Crystal record: Ru2Ir2Co5Pt (C2/m)

The starting structure is that of IrCo (R-3m), with 2/5 of the Ir replaced by Ru and 1/5 of the Ir replaced by Pt in one ordered arrangement.

The geometry is from PBEsol (VASP, 450 eV cutoff) under symmetry constraints. Single-point runs followed with r2SCAN (VASP) and TM (VASP). Values from the machine-learned potential MACE-MPA-0 follow a separate relaxation.

Computing times, on virtual CPUs of a shared Intel Xeon server
Method | k-points | One run
PBEsol (VASP) | 14×14×3 | not given
r2SCAN (VASP) | 14×14×3 | not given
TM (VASP) | 14×14×3 | not given
MACE-MPA-0 | n/a | under 1 s on 1 CPU
PBEsol+DMFT (w2dynamics) | 14×14×4 | 20 min on 16 CPUs
One run is the wall time to compute the 10-atom cell from scratch, at fixed geometry with those k-points, plus any analysis of its bands, orbitals and charges, which differs between methods. DMFT's k-points and times are for primitive cells, which can have fewer atoms, and one run covers its bands and all the iterations of its loop.

TM is Tao and Mo's meta-GGA, which comes from an expansion of the density matrix. The density of states is a broadened average over interpolated bands, and can be 20% or more from the value at the Fermi level itself. The spins were started parallel, and another order may lie lower.

The crystal is monoclinic (C2/m). Its primitive cell in POSCAR format:
Ru2Ir2Co5Pt
1.0
4.2083 -1.3085 -0.0058
4.2083 1.3085 -0.0058
-2.1658 0 11.2016
Co Ru Ir Pt
5 2 2 1
Direct
0.9015 0.9015 0.8063
0.5 0.5 0
0.0985 0.0985 0.1937
0.6988 0.6988 0.3924
0.3012 0.3012 0.6076
0.2011 0.2011 0.9011
0.7989 0.7989 0.0989
0.3992 0.3992 0.2946
0.6008 0.6008 0.7054
0 0 0.5

Property | Method and value
Formation energy (eV/atom) | PBEsol gives 0.096, MACE-MPA-0 gives 0.090
Spin moment per atom (μB) | PBEsol gives 0.66, r2SCAN gives 1.18, TM gives 0.77
Volume per atom (Å³) | PBEsol gives 12.33, MACE-MPA-0 gives 12.99
Bulk modulus (GPa) | MACE-MPA-0 gives 252
Density of states within 0.4 eV of E_F (states/eV per atom) | PBEsol gives 1.38, r2SCAN gives 1.08, TM gives 1.28

It has no band gap in PBEsol, and the states at the Fermi level are mainly Co d. Dynamical mean-field theory (PBEsol+DMFT in w2dynamics; U = 7.3 eV and J = 0.88 eV on Co d; U = 4.7 eV and J = 0.62 eV on Ru d) describes the paramagnet at 600 K. Such results depend on U and J. The paramagnet is a Fermi liquid. It has a mass enhancement of 1.7 and unscreened d moments of up to 0.7 μB.

At 0 K, MACE-MPA-0 finds no imaginary vibration in a supercell of 40 atoms. In PBEsol it is unstable against its elements.